Relaxed structures: TiNbC2

In TiNbC2, one Ti atom in 7 was replaced by Mo or W. All runs used one cell of 28 atoms, in which the atoms and the lattice relaxed.

Mo substituting for Ti in TiNbC2 (R-3m), 1 in 7, relaxed in r2SCAN (VASP):
{"group": "R-3", "cell": {"a": 8.258, "c": 15.252}, "sites": [["C", "6c", 0, 0, 0.2514], ["C", "18f", 0.0469, 0.238, 0.4145], ["C", "18f", 0.0472, 0.2394, 0.9182], ["Mo", "3a", 0, 0, 0], ["Nb", "3b", 0, 0, 0.5], ["Nb", "18f", 0.0462, 0.2385, 0.1669], ["Ti", "18f", 0.0471, 0.2377, 0.6667]]}

Mo substituting for Ti in TiNbC2 (R-3m), 1 in 7, relaxed in PBEsol (VASP):
{"group": "R-3", "cell": {"a": 8.193, "c": 15.133}, "sites": [["C", "6c", 0, 0, 0.2482], ["C", "18f", 0.047, 0.809, 0.9143], ["C", "18f", 0.0472, 0.8081, 0.4185], ["Mo", "3b", 0, 0, 0.5], ["Nb", "3a", 0, 0, 0], ["Nb", "18f", 0.0466, 0.808, 0.667], ["Ti", "18f", 0.0472, 0.8096, 0.1667]]}

W substituting for Ti in TiNbC2 (R-3m), 1 in 7, relaxed in r2SCAN (VASP):
{"group": "R-3", "cell": {"a": 8.254, "c": 15.263}, "sites": [["C", "6c", 0, 0, 0.2517], ["C", "18f", 0.0467, 0.2373, 0.9188], ["C", "18f", 0.0473, 0.2381, 0.4146], ["Nb", "3b", 0, 0, 0.5], ["Nb", "18f", 0.0459, 0.2391, 0.1675], ["Ti", "18f", 0.0468, 0.237, 0.6665], ["W", "3a", 0, 0, 0]]}

W substituting for Ti in TiNbC2 (R-3m), 1 in 7, relaxed in PBEsol (VASP):
{"group": "R-3", "cell": {"a": 8.191, "c": 15.146}, "sites": [["C", "6c", 0, 0, 0.252], ["C", "18f", 0.0469, 0.2377, 0.9189], ["C", "18f", 0.0473, 0.2381, 0.4144], ["Nb", "3b", 0, 0, 0.5], ["Nb", "18f", 0.0464, 0.239, 0.1675], ["Ti", "18f", 0.047, 0.237, 0.6666], ["W", "3a", 0, 0, 0]]}
